Relaxed structures: Pb8Se3Te5

One point defect at a time was put into Pb8Se3Te5: Se vacancy (site 3 of 3); Pb vacancy (site 1 of 6); Pb vacancy (site 2 of 6). The perfect cell has 32 atoms. Its lattice was held, and the atoms relaxed.

Pb8Se3Te5 (Pmm2), relaxed in r2SCAN:
{"group": "Pmm2", "cell": {"a": 4.527, "b": 9.053, "c": 12.965}, "sites": [["Pb", "1c", 0.5, 0, 0.0141], ["Pb", "1c", 0.5, 0, 0.5178], ["Pb", "1d", 0.5, 0.5, 0.0019], ["Pb", "1d", 0.5, 0.5, 0.5159], ["Pb", "2g", 0, 0.2385, 0.2506], ["Pb", "2g", 0, 0.2494, 0.7501], ["Se", "1c", 0.5, 0, 0.2405], ["Se", "1c", 0.5, 0, 0.7429], ["Se", "1d", 0.5, 0.5, 0.7442], ["Te", "1d", 0.5, 0.5, 0.2447], ["Te", "2g", 0, 0.2495, 0.9934], ["Te", "2g", 0, 0.2497, 0.4949]]}

Pb8Se3Te5 (Pmm2), relaxed in r2SCAN+rVV10:
{"group": "Pmm2", "cell": {"a": 4.497, "b": 8.991, "c": 12.833}, "sites": [["Pb", "1c", 0.5, 0, 0.0122], ["Pb", "1c", 0.5, 0, 0.5156], ["Pb", "1d", 0.5, 0.5, 0.5133], ["Pb", "1d", 0.5, 0.5, 0.9991], ["Pb", "2g", 0, 0.2382, 0.2498], ["Pb", "2g", 0, 0.2494, 0.7496], ["Se", "1c", 0.5, 0, 0.2427], ["Se", "1c", 0.5, 0, 0.7446], ["Se", "1d", 0.5, 0.5, 0.746], ["Te", "1d", 0.5, 0.5, 0.2463], ["Te", "2g", 0, 0.2495, 0.9948], ["Te", "2g", 0, 0.2497, 0.4959]]}

A neutral Se vacancy (site 3 of 3) in Pb8Se3Te5 (Pmm2), 32-atom cell, relaxed in r2SCAN:
{"group": "Fmm2", "cell": {"a": 9.054, "b": 18.107, "c": 25.93}, "sites": [["Pb", "4a", 0, 0, 0.244], ["Pb", "4a", 0, 0, 0.5009], ["Pb", "4a", 0, 0, 0.7223], ["Pb", "4a", 0, 0, 0.9967], ["Pb", "8c", 0, 0.248, 0.2435], ["Pb", "8c", 0, 0.2495, 0.4928], ["Pb", "16e", 0.2379, 0.1276, 0.1267], ["Pb", "16e", 0.247, 0.1302, 0.8756], ["Se", "4a", 0, 0, 0.1297], ["Se", "8c", 0, 0.2496, 0.1294], ["Se", "8c", 0, 0.2496, 0.3795], ["Te", "4a", 0, 0, 0.3805], ["Te", "4a", 0, 0, 0.8771], ["Te", "16e", 0.2436, 0.1232, 0.752], ["Te", "16e", 0.2497, 0.1255, 0.0038]]}

A neutral Se vacancy (site 3 of 3) in Pb8Se3Te5 (Pmm2), 32-atom cell, relaxed in PBEsol:
{"group": "Fmm2", "cell": {"a": 8.928, "b": 17.849, "c": 25.458}, "sites": [["Pb", "4a", 0, 0, 0.2454], ["Pb", "4a", 0, 0, 0.503], ["Pb", "4a", 0, 0, 0.7208], ["Pb", "4a", 0, 0, 0.9967], ["Pb", "8c", 0, 0.2476, 0.2458], ["Pb", "8c", 0, 0.2494, 0.4948], ["Pb", "16e", 0.2373, 0.1279, 0.1269], ["Pb", "16e", 0.2472, 0.1305, 0.8763], ["Se", "4a", 0, 0, 0.1279], ["Se", "8c", 0, 0.249, 0.6278], ["Se", "8c", 0, 0.2493, 0.3778], ["Te", "4a", 0, 0, 0.3797], ["Te", "4a", 0, 0, 0.8742], ["Te", "16e", 0.2426, 0.1229, 0.752], ["Te", "16e", 0.2498, 0.1253, 0.0032]]}

A neutral Se vacancy (site 3 of 3) in Pb8Se3Te5 (Pmm2), 32-atom cell, relaxed in r2SCAN+rVV10:
{"group": "Fmm2", "cell": {"a": 8.994, "b": 17.982, "c": 25.665}, "sites": [["Pb", "4a", 0, 0, 0.2453], ["Pb", "4a", 0, 0, 0.5037], ["Pb", "4a", 0, 0, 0.7211], ["Pb", "4a", 0, 0, 0.997], ["Pb", "8c", 0, 0.2478, 0.2448], ["Pb", "8c", 0, 0.2494, 0.4939], ["Pb", "16e", 0.239, 0.1273, 0.1266], ["Pb", "16e", 0.2473, 0.1302, 0.8758], ["Se", "4a", 0, 0, 0.129], ["Se", "8c", 0, 0.2495, 0.3784], ["Se", "8c", 0, 0.2498, 0.1284], ["Te", "4a", 0, 0, 0.3807], ["Te", "4a", 0, 0, 0.8758], ["Te", "16e", 0.2431, 0.1231, 0.7519], ["Te", "16e", 0.2497, 0.1254, 0.0033]]}

A neutral Pb vacancy (site 1 of 6) in Pb8Se3Te5 (Pmm2), 32-atom cell, relaxed in r2SCAN:
31
Lattice="9.0537 0 0 4.5269 -9.0534 0 -4.5269 0 -12.9651" pbc="T T T"
Pb -2.284 -0.008 -12.856
Pb 2.284 -0.008 -12.856
Se 2.26 -9.037 -9.917
Se 6.794 -9.037 -9.917
Pb 4.527 -2.197 -9.923
Pb 4.527 -6.93 -9.764
Pb 9.054 -6.943 -9.759
Te 2.264 -4.522 -9.823
Te 6.79 -4.522 -9.823
Pb 0 -2.204 -9.61
Te 4.527 -6.82 -6.571
Te 9.054 -6.781 -6.574
Te 4.527 -2.257 -6.585
Te 0 -2.259 -6.448
Pb 2.275 -4.508 -6.135
Pb 6.778 -4.508 -6.135
Pb 2.276 -0.02 -6.09
Pb 6.778 -0.02 -6.09
Se 6.967 -8.994 -3.287
Se 11.14 -8.994 -3.287
Pb 9.054 -6.942 -3.263
Pb 4.527 -6.656 -3.256
Se 2.449 -4.59 -3.292
Se 6.605 -4.59 -3.292
Pb 4.527 -2.266 -3.252
Te 9.054 -2.237 -0.184
Te 4.527 -6.761 -0.075
Te 9.054 -6.784 -0.082
Te 4.527 -2.241 -0.07
Pb 2.239 -4.48 -0.023
Pb 6.814 -4.48 -0.023

A neutral Pb vacancy (site 1 of 6) in Pb8Se3Te5 (Pmm2), 32-atom cell, relaxed in PBEsol:
31
Lattice="8.928 0 0 4.464 -8.9247 0 -4.464 0 -12.7291" pbc="T T T"
Pb -2.248 -0.01 -12.692
Pb 2.248 -0.01 -12.692
Pb 4.464 -2.148 -9.753
Se -2.235 -0.004 -9.692
Se 2.236 -0.004 -9.692
Pb 4.464 -6.823 -9.579
Pb 8.928 -6.835 -9.575
Te 2.232 -4.472 -9.596
Te 6.696 -4.472 -9.596
Pb 0 -2.143 -9.439
Te 4.464 -2.22 -6.476
Te 4.464 -6.715 -6.429
Te 8.928 -6.682 -6.433
Te 0 -2.222 -6.307
Pb 2.238 -4.443 -6.095
Pb 6.69 -4.443 -6.095
Pb 2.24 -0.015 -6.014
Pb 6.688 -0.015 -6.014
Se 6.859 -8.855 -3.175
Se 10.997 -8.855 -3.175
Pb 8.928 -6.773 -3.197
Pb 4.464 -6.616 -3.192
Se 2.397 -4.529 -3.197
Se 6.531 -4.529 -3.197
Pb 4.464 -2.235 -3.195
Te 8.928 -2.215 -0.217
Pb 2.213 -4.427 -0.094
Pb 6.715 -4.427 -0.094
Te 4.464 -6.676 -0.038
Te 8.928 -6.687 -0.045
Te 4.464 -2.221 -0.029

A neutral Pb vacancy (site 1 of 6) in Pb8Se3Te5 (Pmm2), 32-atom cell, relaxed in r2SCAN+rVV10:
31
Lattice="8.9944 0 0 4.4972 -8.9911 0 -4.4972 0 -12.8325" pbc="T T T"
Pb -2.268 -0.01 -12.762
Pb 2.268 -0.01 -12.762
Pb 4.497 -2.179 -9.839
Se -2.254 0 -9.783
Se 2.254 0 -9.783
Pb 4.497 -6.881 -9.659
Pb 8.994 -6.895 -9.655
Te 2.25 -4.5 -9.694
Te 6.745 -4.5 -9.694
Pb 0 -2.181 -9.492
Te 4.497 -6.766 -6.493
Te 8.994 -6.727 -6.496
Te 4.497 -2.239 -6.536
Te 0 -2.241 -6.333
Pb 2.256 -4.472 -6.107
Pb 6.738 -4.472 -6.107
Pb 2.257 -0.016 -6.057
Pb 6.737 -0.016 -6.057
Se 6.905 -8.93 -3.23
Se 11.084 -8.93 -3.23
Pb 8.994 -6.865 -3.228
Pb 4.497 -6.633 -3.221
Se 2.414 -4.552 -3.236
Se 6.58 -4.552 -3.236
Pb 4.497 -2.245 -3.22
Te 8.994 -2.225 -0.241
Te 4.497 -6.719 -0.055
Te 8.994 -6.737 -0.062
Pb 2.225 -4.452 -0.063
Pb 6.77 -4.452 -0.063
Te 4.497 -2.232 -0.04

A neutral Pb vacancy (site 2 of 6) in Pb8Se3Te5 (Pmm2), 32-atom cell, relaxed in r2SCAN:
{"group": "Fmm2", "cell": {"a": 9.054, "b": 18.107, "c": 25.93}, "sites": [["Pb", "4a", 0, 0, 0.2488], ["Pb", "4a", 0, 0, 0.5012], ["Pb", "4a", 0, 0, 0.9924], ["Pb", "8c", 0, 0.2408, 0.2491], ["Pb", "8c", 0, 0.2494, 0.4906], ["Pb", "16e", 0.2474, 0.1175, 0.6268], ["Pb", "16e", 0.2483, 0.1221, 0.3741], ["Se", "4a", 0, 0, 0.1324], ["Se", "4a", 0, 0, 0.3744], ["Se", "4a", 0, 0, 0.6159], ["Se", "4a", 0, 0, 0.8824], ["Se", "8c", 0, 0.2495, 0.3772], ["Te", "8c", 0, 0.2497, 0.1273], ["Te", "16e", 0.2437, 0.1218, 0.7521], ["Te", "16e", 0.2496, 0.1256, 0.0018]]}

A neutral Pb vacancy (site 2 of 6) in Pb8Se3Te5 (Pmm2), 32-atom cell, relaxed in PBEsol:
{"group": "Fmm2", "cell": {"a": 8.928, "b": 17.849, "c": 25.458}, "sites": [["Pb", "4a", 0, 0, 0.2516], ["Pb", "4a", 0, 0, 0.5002], ["Pb", "4a", 0, 0, 0.9962], ["Pb", "8c", 0, 0.2403, 0.2522], ["Pb", "8c", 0, 0.2499, 0.9941], ["Pb", "16e", 0.2478, 0.1228, 0.8743], ["Pb", "16e", 0.2487, 0.1176, 0.6269], ["Se", "4a", 0, 0, 0.1298], ["Se", "4a", 0, 0, 0.3732], ["Se", "4a", 0, 0, 0.6162], ["Se", "4a", 0, 0, 0.8827], ["Se", "8c", 0, 0.2498, 0.8752], ["Te", "8c", 0, 0.2499, 0.1252], ["Te", "16e", 0.2397, 0.121, 0.7509], ["Te", "16e", 0.2498, 0.1256, 0.5008]]}

A neutral Pb vacancy (site 2 of 6) in Pb8Se3Te5 (Pmm2), 32-atom cell, relaxed in r2SCAN+rVV10:
{"group": "Fmm2", "cell": {"a": 8.994, "b": 17.982, "c": 25.665}, "sites": [["Pb", "4a", 0, 0, 0.2511], ["Pb", "4a", 0, 0, 0.5014], ["Pb", "4a", 0, 0, 0.9944], ["Pb", "8c", 0, 0.2403, 0.251], ["Pb", "8c", 0, 0.2499, 0.4926], ["Pb", "16e", 0.2485, 0.1175, 0.627], ["Pb", "16e", 0.2489, 0.1224, 0.8742], ["Se", "4a", 0, 0, 0.1306], ["Se", "4a", 0, 0, 0.3733], ["Se", "4a", 0, 0, 0.6168], ["Se", "4a", 0, 0, 0.8822], ["Se", "8c", 0, 0.2499, 0.8758], ["Te", "8c", 0, 0.2498, 0.126], ["Te", "16e", 0.2408, 0.121, 0.7513], ["Te", "16e", 0.25, 0.1255, 0.0011]]}
